Relaxed structures: AlB5N5P

In AlB5N5P, every Al atom was replaced by Ga or In. Each began in the structure of AlB5N5P, and the atoms and the lattice relaxed within its symmetry.

AlB5N5P (P3m1), unstable to distortion according to a learned potential, relaxed in PBE+D3(BJ) (VASP):
{"group": "P3m1", "cell": {"a": 2.594, "c": 18.904}, "sites": [["Al", "1a", 0, 0, 0.9998], ["B", "1a", 0, 0, 0.341], ["B", "1a", 0, 0, 0.6879], ["B", "1b", "1/3", "2/3", 0.0992], ["B", "1b", "1/3", "2/3", 0.5158], ["B", "1b", "1/3", "2/3", 0.8598], ["N", "1b", "1/3", "2/3", 0.3407], ["N", "1b", "1/3", "2/3", 0.6871], ["N", "1b", "1/3", "2/3", 0.9444], ["N", "1c", "2/3", "1/3", 0.5153], ["N", "1c", "2/3", "1/3", 0.8422], ["P", "1c", "2/3", "1/3", 0.1669]]}

GaB5N5P (P3m1), unstable to distortion according to a learned potential, relaxed in PBE+D3(BJ) (VASP):
{"group": "P3m1", "cell": {"a": 2.601, "c": 18.994}, "sites": [["B", "1a", 0, 0, 0.3415], ["B", "1a", 0, 0, 0.6882], ["B", "1b", "1/3", "2/3", 0.1013], ["B", "1b", "1/3", "2/3", 0.5146], ["B", "1b", "1/3", "2/3", 0.8576], ["Ga", "1a", 0, 0, 0.0034], ["N", "1b", "1/3", "2/3", 0.3413], ["N", "1b", "1/3", "2/3", 0.6874], ["N", "1b", "1/3", "2/3", 0.9408], ["N", "1c", "2/3", "1/3", 0.5142], ["N", "1c", "2/3", "1/3", 0.8405], ["P", "1c", "2/3", "1/3", 0.1694]]}

InB5N5P (P3m1), unstable to distortion according to a learned potential, relaxed in PBE+D3(BJ) (VASP):
{"group": "P3m1", "cell": {"a": 2.626, "c": 19.853}, "sites": [["B", "1a", 0, 0, 0.3471], ["B", "1a", 0, 0, 0.678], ["B", "1b", "1/3", "2/3", 0.125], ["B", "1b", "1/3", "2/3", 0.5134], ["B", "1b", "1/3", "2/3", 0.8457], ["In", "1a", 0, 0, 0.0146], ["N", "1b", "1/3", "2/3", 0.347], ["N", "1b", "1/3", "2/3", 0.6775], ["N", "1b", "1/3", "2/3", 0.9258], ["N", "1c", "2/3", "1/3", 0.5131], ["N", "1c", "2/3", "1/3", 0.8301], ["P", "1c", "2/3", "1/3", 0.1826]]}
